Computed properties of SbAgSn2In2 (P-6m2)

SbAgSn2In2 was built from AuAgCu2In2 (P-6m2; itself made from Cu2In by substitution) by replacing Cu by Sn, then replacing Au by Sb.

The geometry is from PBE (GPAW, 650 eV cutoff) under symmetry constraints. Values from the machine-learned potential PET-OMat-S follow a separate relaxation.

Computing times, on virtual CPUs of a shared server
Method | k-points | One run
PBE (GPAW) | 9×9×6 | 2.8 min on 2 CPUs
r2SCAN (VASP) | 9×9×6 | not given
PET-OMat-S | n/a | under 1 s on 1 CPU
One run is the wall time to compute the 6-atom cell from scratch, at fixed geometry with those k-points, plus any analysis of its bands, orbitals and charges, which differs between methods.

A machine-learned potential finds that this structure, once disturbed, distorts and gains at least 34 meV per atom. The density of states is a broadened average over interpolated bands, and can be 20% or more from the value at the Fermi level itself.

The crystal is hexagonal (P-6m2). Its primitive cell in JSON:
{"lattice_angstrom": [[5.2373, 0.0, 0.0], [-2.6187, 4.5356, 0.0], [0.0, 0.0, 6.5971]], "species": ["Sn", "Sn", "Ag", "In", "In", "Sb"], "fractional": [[0.0, 0.0, 0.7312], [0.0, 0.0, 0.2688], [0.3333, 0.6667, 0.5], [0.6667, 0.3333, 0.5], [0.3333, 0.6667, 0.0], [0.6667, 0.3333, 0.0]]}

Method | Formation energy (eV/atom) | Volume per atom (Å³) | Density of states at E_F (states/eV per atom)
PBE | 0.098 | 26.12 | 0.35
PET-OMat-S | 0.065 | 26.33 | n/a

It has no band gap in PBE. With 12×12×8 k-points in place of 9×9×6, PBE gives a density of states at E_F of 0.41 states/eV per atom.

At 0 K, PET-OMat-S finds it unstable, with imaginary vibration at the zone centre (down to 61i cm⁻¹). In PBE it is unstable against its elements.